CaLaSn2O6 (R32)

This crystal was built from SrLaSn2O6 (R32; itself made from SrLaFe2O6 by substitution) by replacing Sr by Ca.

Structure relaxed by PBE in the program VASP. Relaxed separately: the machine-learned potential SevenNet-l3i5.

Computing times, on virtual CPUs of a shared server
Method | k-points | One run
PBE (VASP) | 7×7×7 | 3 min on 2 CPUs
SevenNet-l3i5 | n/a | under 1 s on 1 CPU
One run is the wall time to compute the 10-atom cell from scratch, at fixed geometry with those k-points, plus any analysis of its bands, orbitals and charges, which differs between methods.

A machine-learned potential finds that this structure, once disturbed, distorts and gains at least 23 meV per atom. The density of states is a broadened average over interpolated bands, and can be 20% or more from the value at the Fermi level itself.

The crystal is trigonal, R32 (No. 155, hexagonal axes), with a = 5.889 Å, c = 14.271 Å. Its sites are O 9d (0, 0.3971, 0), 9e (0, 0.6005, 1/2); Ca 3a (0, 0, 0); Sn 6c (0, 0, 0.2511); La 3b (0, 0, 1/2).

At 0 K, SevenNet-l3i5 finds it unstable, with imaginary vibration at the zone centre (down to 119i cm⁻¹).

Method | Formation energy (eV/atom) | Volume per atom (Å³) | Density of states at E_F (states/eV per atom)
PBE | −2.256 | 14.28 | 0.12
SevenNet-l3i5 | −2.250 | 14.17 | n/a

It has no band gap in PBE, and the states at the Fermi level are mainly Sn s and O p.